Relaxed structures: Zn2CdHg2Se2Te3

In Zn2CdHg2Se2Te3, a fraction x of the Cd atoms was replaced by Mg. Every composition used one cell of 20 atoms with 2 of these sites, and the atoms and the lattice relaxed.

Zn2CdHg2Se2Te3 (P1), relaxed in r2SCAN (VASP):
20
Lattice="-7.2667 2.2135 -0.0105 -0.0051 8.8371 -0.0024 -1.9929 -2.2056 -9.3684" pbc="T T T"
Te -8.492 2.224 -8.2
Te -8.721 6.635 -8.102
Zn -5.881 2.234 -7.614
Cd -5.933 6.61 -7.623
Te -5.343 0.1 -6.165
Te -5.233 4.328 -6.126
Cd -2.57 0.017 -5.724
Zn -2.629 4.404 -5.725
Te -2.011 2.324 -4.227
Te -2.102 6.519 -4.236
Hg -6.62 8.82 -3.65
Hg -6.535 4.439 -3.609
Se -6.02 2.19 -2.187
Se -6.01 6.655 -2.15
Hg -3.38 2.246 -1.758
Hg -3.351 6.597 -1.693
Se -2.493 8.86 -0.486
Se -2.562 4.401 -0.322
Zn -0.047 0.009 -0.089
Zn -0.089 4.413 -0.065

Zn2CdHg2Se2Te3 (P1), relaxed in PBEsol (Quantum ESPRESSO):
20
Lattice="-7.2082 2.1973 -0.0067 -0.0058 8.7701 -0.0012 -1.9721 -2.1899 -9.2948" pbc="T T T"
Te -8.422 2.21 -8.137
Te -8.639 6.583 -8.036
Zn -5.835 2.216 -7.557
Cd -5.873 6.557 -7.558
Te -5.295 0.098 -6.112
Te -5.192 4.293 -6.071
Cd -2.543 0.014 -5.681
Zn -2.603 4.365 -5.68
Te -1.997 2.299 -4.188
Te -2.08 6.47 -4.203
Hg -6.481 4.402 -3.566
Hg -6.557 8.761 -3.605
Se -5.967 2.176 -2.167
Se -5.956 6.605 -2.141
Hg -3.354 2.23 -1.727
Hg -3.33 6.55 -1.677
Se -2.481 8.791 -0.484
Se -2.545 4.373 -0.329
Zn -0.053 0.007 -0.084
Zn -0.091 4.385 -0.076

Zn2CdHg2Se2Te3 (P1), relaxed in LDA (SIESTA):
20
Lattice="-7.1045 2.1634 -0.0069 -0.0016 8.6483 -0.0024 -1.9451 -2.1592 -9.1237" pbc="T T T"
Te -8.277 2.181 -8.011
Te -8.507 6.486 -7.888
Zn -5.734 2.176 -7.392
Cd -5.774 6.453 -7.447
Te -5.204 0.071 -6.001
Te -5.119 4.239 -5.952
Cd -2.482 0.005 -5.595
Zn -2.561 4.317 -5.563
Te -1.99 2.261 -4.099
Te -2.065 6.388 -4.093
Hg -6.478 8.647 -3.566
Hg -6.419 4.335 -3.511
Se -5.878 2.143 -2.149
Se -5.872 6.515 -2.131
Hg -3.32 2.199 -1.665
Hg -3.313 6.464 -1.597
Se -2.422 8.671 -0.499
Se -2.509 4.312 -0.326
Zn -0.033 0.003 -0.07
Zn -0.085 4.33 -0.082

MgZn4CdHg4Se4Te6 (P1), relaxed in PBEsol (Quantum ESPRESSO):
20
Lattice="-7.2091 2.1956 -0.0063 -0.0076 8.7572 -0.0028 -1.9709 -2.1846 -9.2665" pbc="T T T"
Te -8.421 2.211 -8.11
Te -8.608 6.577 -8.002
Mg -5.85 6.549 -7.586
Zn -5.834 2.217 -7.515
Te -5.315 0.067 -6.117
Te -5.194 4.319 -6.071
Cd -2.566 0.012 -5.667
Zn -2.607 4.361 -5.66
Te -2.005 2.291 -4.173
Te -2.084 6.464 -4.182
Hg -6.486 4.398 -3.569
Hg -6.559 8.747 -3.602
Se -5.966 2.175 -2.168
Se -5.961 6.595 -2.134
Hg -3.356 2.231 -1.712
Hg -3.338 6.544 -1.661
Se -2.478 8.78 -0.459
Se -2.545 4.369 -0.318
Zn -0.043 0 -0.08
Zn -0.093 4.385 -0.067

MgZn4CdHg4Se4Te6 (P1), relaxed in LDA (SIESTA):
20
Lattice="-7.1093 2.1606 -0.0044 -0.0012 8.6384 -0.002 -1.9435 -2.1572 -9.0982" pbc="T T T"
Te -8.276 2.181 -7.971
Te -8.486 6.475 -7.851
Mg -5.738 6.441 -7.515
Zn -5.73 2.173 -7.349
Te -5.232 0.034 -6.001
Te -5.124 4.261 -5.95
Cd -2.514 0.005 -5.576
Zn -2.567 4.321 -5.541
Te -2.006 2.259 -4.081
Te -2.075 6.386 -4.064
Hg -6.49 8.633 -3.555
Hg -6.437 4.333 -3.516
Se -5.877 2.144 -2.15
Se -5.88 6.503 -2.119
Hg -3.331 2.198 -1.639
Hg -3.33 6.455 -1.568
Se -2.386 8.661 -0.51
Se -2.506 4.306 -0.31
Zn -7.11 2.159 -0.064
Zn -0.082 4.328 -0.07

MgZn2Hg2Se2Te3 (P1), relaxed in PBEsol (Quantum ESPRESSO):
20
Lattice="-7.1993 2.1924 -0.0066 -0.0056 8.751 -0.0036 -1.9689 -2.1827 -9.2548" pbc="T T T"
Te -8.419 2.205 -8.076
Te -8.597 6.571 -7.994
Mg -5.843 6.553 -7.572
Zn -5.827 2.21 -7.506
Te -5.264 0.069 -6.106
Te -5.189 4.318 -6.068
Mg -2.553 0.014 -5.645
Zn -2.604 4.357 -5.649
Te -2.014 2.276 -4.176
Te -2.083 6.473 -4.19
Hg -6.485 4.394 -3.569
Hg -6.546 8.738 -3.61
Se -5.963 2.172 -2.166
Se -5.955 6.587 -2.136
Hg -3.355 2.229 -1.708
Hg -3.331 6.537 -1.665
Se -2.477 8.772 -0.459
Se -2.542 4.366 -0.321
Zn -0.045 0.004 -0.077
Zn -0.088 4.376 -0.066

MgZn2Hg2Se2Te3 (P1), relaxed in LDA (SIESTA):
20
Lattice="-7.1006 2.1528 -0.002 0.0086 8.6393 -0.0056 -1.94 -2.1558 -9.0898" pbc="T T T"
Te -8.246 2.171 -7.967
Te -8.481 6.468 -7.844
Mg -5.739 6.44 -7.506
Zn -5.702 2.156 -7.334
Te -5.167 0.02 -5.997
Te -5.126 4.259 -5.944
Mg -2.46 0.023 -5.56
Zn -2.57 4.332 -5.536
Te -2.021 2.272 -4.067
Te -2.063 6.399 -4.068
Hg -6.462 8.626 -3.582
Hg -6.442 4.32 -3.51
Se -5.886 2.13 -2.148
Se -5.869 6.498 -2.129
Hg -3.345 2.196 -1.619
Hg -3.322 6.448 -1.573
Se -2.388 8.656 -0.507
Se -2.494 4.304 -0.312
Zn -0.014 0.001 -0.055
Zn -0.069 4.321 -0.076
